Relaxed structures: SiO2

In SiO2, every Si atom was replaced by Ti or Sn. Each began in the structure of SiO2, and the atoms and the lattice relaxed within its symmetry.

SiO2 (P41212), relaxed in PBEsol+U (Quantum ESPRESSO):
{"group": "P4_12_12", "cell": {"a": 5.027, "c": 7.005}, "sites": [["O", "8b", 0.103, 0.7606, 0.4289], ["Si", "4a", 0.2014, 0.2014, 0]]}

TiO2 (Fd-3m), relaxed in PBEsol+U (Quantum ESPRESSO):
{"group": "Fd-3m", "origin": 2, "cell": {"a": 8.386}, "sites": [["O", "16c", 0, 0, 0], ["Ti", "8a", 0.125, 0.125, 0.125]]}

TiO2 (Fd-3m), relaxed in r2SCAN+D3(BJ) (our DFT code):
{"group": "Fd-3m", "origin": 2, "cell": {"a": 8.335}, "sites": [["O", "16c", 0, 0, 0], ["Ti", "8a", 0.125, 0.125, 0.125]]}

TiO2 (started in Fd-3m), relaxed in r2SCAN-L (VASP):
{"group": "I4_1/amd", "origin": 2, "cell": {"a": 5.911, "c": 8.366}, "sites": [["O", "8c", 0, 0, 0], ["Ti", "4a", 0, 0.25, 0.875]]}
